Relaxed structures: Sn4GeTe5

In Sn4GeTe5, one Ge atom in 4 was replaced by In, Au or Pb. All runs used one cell of 40 atoms, in which the atoms and the lattice relaxed.

Sn4GeTe5 (I4), relaxed in PBEsol:
{"group": "I4", "cell": {"a": 9.815, "c": 6.28}, "sites": [["Ge", "2a", 0, 0, 0.5189], ["Sn", "8c", 0.0959, 0.6981, 0.9996], ["Te", "2a", 0, 0, 0.9643], ["Te", "8c", 0.0986, 0.7106, 0.4798]]}

In substituting for Ge in Sn4GeTe5 (I4), 1 in 4, relaxed in r2SCAN:
{"group": "I4", "cell": {"a": 14.09, "c": 12.725}, "sites": [["Ge", "2a", 0, 0, 0.7529], ["Ge", "4b", 0, 0.5, 0.0116], ["In", "2a", 0, 0, 0.2473], ["Sn", "8c", 0.1006, 0.2003, 0.9998], ["Sn", "8c", 0.101, 0.1976, 0.5017], ["Sn", "8c", 0.1016, 0.6999, 0.7497], ["Sn", "8c", 0.1019, 0.6991, 0.2496], ["Te", "2a", 0, 0, 0.496], ["Te", "2a", 0, 0, 0.9807], ["Te", "4b", 0, 0.5, 0.2298], ["Te", "8c", 0.096, 0.695, 0.4897], ["Te", "8c", 0.0963, 0.6947, 0.9902], ["Te", "8c", 0.0987, 0.1936, 0.7403], ["Te", "8c", 0.1003, 0.2028, 0.2396]]}

In substituting for Ge in Sn4GeTe5 (I4), 1 in 4, relaxed in PBEsol:
{"group": "I4", "cell": {"a": 13.901, "c": 12.505}, "sites": [["Ge", "2a", 0, 0, 0.7459], ["Ge", "4b", 0, 0.5, 0.009], ["In", "2a", 0, 0, 0.2447], ["Sn", "8c", 0.1011, 0.6996, 0.7459], ["Sn", "8c", 0.1019, 0.1989, 0.9958], ["Sn", "8c", 0.102, 0.1985, 0.4966], ["Sn", "8c", 0.1026, 0.6988, 0.246], ["Te", "2a", 0, 0, 0.5009], ["Te", "2a", 0, 0, 0.9842], ["Te", "4b", 0, 0.5, 0.2369], ["Te", "8c", 0.0954, 0.6941, 0.4934], ["Te", "8c", 0.0954, 0.694, 0.9939], ["Te", "8c", 0.0979, 0.1932, 0.7435], ["Te", "8c", 0.0997, 0.2022, 0.2436]]}

In substituting for Ge in Sn4GeTe5 (I4), 1 in 4, relaxed in HSE06:
{"group": "I4", "cell": {"a": 14.057, "c": 12.69}, "sites": [["Ge", "2a", 0, 0, 0.7512], ["Ge", "4b", 0, 0.5, 0.0111], ["In", "2a", 0, 0, 0.2475], ["Sn", "8c", 0.1005, 0.2002, 0.9997], ["Sn", "8c", 0.101, 0.1979, 0.5014], ["Sn", "8c", 0.1015, 0.6999, 0.7492], ["Sn", "8c", 0.1021, 0.6989, 0.2492], ["Te", "2a", 0, 0, 0.4973], ["Te", "2a", 0, 0, 0.9798], ["Te", "4b", 0, 0.5, 0.2302], ["Te", "8c", 0.0958, 0.6947, 0.49], ["Te", "8c", 0.0961, 0.6944, 0.9905], ["Te", "8c", 0.0985, 0.1932, 0.7407], ["Te", "8c", 0.1001, 0.2028, 0.2402]]}

Au substituting for Ge in Sn4GeTe5 (I4), 1 in 4, relaxed in r2SCAN:
{"group": "I4", "cell": {"a": 14.005, "c": 12.749}, "sites": [["Au", "2a", 0, 0, 0.2819], ["Ge", "2a", 0, 0, 0.7569], ["Ge", "4b", 0, 0.5, 0.0102], ["Sn", "8c", 0.1004, 0.1972, 0.5019], ["Sn", "8c", 0.1011, 0.1982, 0.0017], ["Sn", "8c", 0.1011, 0.6999, 0.2492], ["Sn", "8c", 0.1074, 0.6987, 0.7486], ["Te", "2a", 0, 0, 0.498], ["Te", "2a", 0, 0, 0.9778], ["Te", "4b", 0, 0.5, 0.2266], ["Te", "8c", 0.0946, 0.1909, 0.2379], ["Te", "8c", 0.0964, 0.1966, 0.7383], ["Te", "8c", 0.0974, 0.6947, 0.4882], ["Te", "8c", 0.0979, 0.6945, 0.9876]]}

Au substituting for Ge in Sn4GeTe5 (I4), 1 in 4, relaxed in PBEsol:
{"group": "I4", "cell": {"a": 13.812, "c": 12.517}, "sites": [["Au", "2a", 0, 0, 0.2728], ["Ge", "2a", 0, 0, 0.7511], ["Ge", "4b", 0, 0.5, 0.0083], ["Sn", "8c", 0.1012, 0.1974, 0.4979], ["Sn", "8c", 0.1016, 0.1971, 0.9985], ["Sn", "8c", 0.102, 0.6991, 0.2456], ["Sn", "8c", 0.1086, 0.6985, 0.7452], ["Te", "2a", 0, 0, 0.5008], ["Te", "2a", 0, 0, 0.9813], ["Te", "4b", 0, 0.5, 0.233], ["Te", "8c", 0.0924, 0.188, 0.2419], ["Te", "8c", 0.0944, 0.1964, 0.7418], ["Te", "8c", 0.097, 0.6939, 0.4917], ["Te", "8c", 0.0971, 0.6937, 0.9907]]}

Au substituting for Ge in Sn4GeTe5 (I4), 1 in 4, relaxed in HSE06:
{"group": "I4", "cell": {"a": 13.967, "c": 12.718}, "sites": [["Au", "2a", 0, 0, 0.282], ["Ge", "2a", 0, 0, 0.7559], ["Ge", "4b", 0, 0.5, 0.0095], ["Sn", "8c", 0.1004, 0.1972, 0.5017], ["Sn", "8c", 0.101, 0.1981, 0.0016], ["Sn", "8c", 0.1013, 0.6997, 0.2489], ["Sn", "8c", 0.1076, 0.6987, 0.7481], ["Te", "2a", 0, 0, 0.4993], ["Te", "2a", 0, 0, 0.9769], ["Te", "4b", 0, 0.5, 0.2266], ["Te", "8c", 0.0947, 0.1912, 0.2385], ["Te", "8c", 0.0962, 0.1966, 0.7388], ["Te", "8c", 0.0973, 0.6945, 0.4884], ["Te", "8c", 0.0977, 0.6942, 0.9878]]}

Pb substituting for Ge in Sn4GeTe5 (I4), 1 in 4, relaxed in r2SCAN:
{"group": "I4", "cell": {"a": 14.142, "c": 12.859}, "sites": [["Ge", "2a", 0, 0, 0.7606], ["Ge", "4b", 0, 0.5, 0.0121], ["Pb", "2a", 0, 0, 0.2533], ["Sn", "8c", 0.0971, 0.7007, 0.7541], ["Sn", "8c", 0.1016, 0.6988, 0.2531], ["Sn", "8c", 0.1022, 0.2014, 0.0021], ["Sn", "8c", 0.1025, 0.1983, 0.5046], ["Te", "2a", 0, 0, 0.4919], ["Te", "2a", 0, 0, 0.977], ["Te", "4b", 0, 0.5, 0.2269], ["Te", "8c", 0.0955, 0.6944, 0.9871], ["Te", "8c", 0.0955, 0.6947, 0.4864], ["Te", "8c", 0.0988, 0.1932, 0.7373], ["Te", "8c", 0.1008, 0.2038, 0.2355]]}

Pb substituting for Ge in Sn4GeTe5 (I4), 1 in 4, relaxed in PBEsol:
{"group": "I4", "cell": {"a": 13.942, "c": 12.586}, "sites": [["Ge", "2a", 0, 0, 0.7543], ["Ge", "4b", 0, 0.5, 0.0097], ["Pb", "2a", 0, 0, 0.2515], ["Sn", "8c", 0.0969, 0.7005, 0.7502], ["Sn", "8c", 0.1024, 0.6985, 0.2498], ["Sn", "8c", 0.1034, 0.1997, 0.9987], ["Sn", "8c", 0.1035, 0.1987, 0.5], ["Te", "2a", 0, 0, 0.4972], ["Te", "2a", 0, 0, 0.9796], ["Te", "4b", 0, 0.5, 0.2323], ["Te", "8c", 0.0948, 0.694, 0.9904], ["Te", "8c", 0.0949, 0.694, 0.4899], ["Te", "8c", 0.0985, 0.1926, 0.7402], ["Te", "8c", 0.1006, 0.204, 0.2395]]}

Pb substituting for Ge in Sn4GeTe5 (I4), 1 in 4, relaxed in HSE06:
{"group": "I4", "cell": {"a": 14.106, "c": 12.804}, "sites": [["Ge", "2a", 0, 0, 0.7588], ["Ge", "4b", 0, 0.5, 0.0115], ["Pb", "2a", 0, 0, 0.2537], ["Sn", "8c", 0.0971, 0.7008, 0.7534], ["Sn", "8c", 0.1015, 0.6988, 0.2527], ["Sn", "8c", 0.102, 0.2012, 0.0016], ["Sn", "8c", 0.1024, 0.1986, 0.5039], ["Te", "2a", 0, 0, 0.4934], ["Te", "2a", 0, 0, 0.9768], ["Te", "4b", 0, 0.5, 0.2273], ["Te", "8c", 0.0952, 0.6941, 0.9877], ["Te", "8c", 0.0952, 0.6944, 0.4871], ["Te", "8c", 0.0986, 0.1928, 0.7377], ["Te", "8c", 0.1005, 0.2039, 0.2363]]}
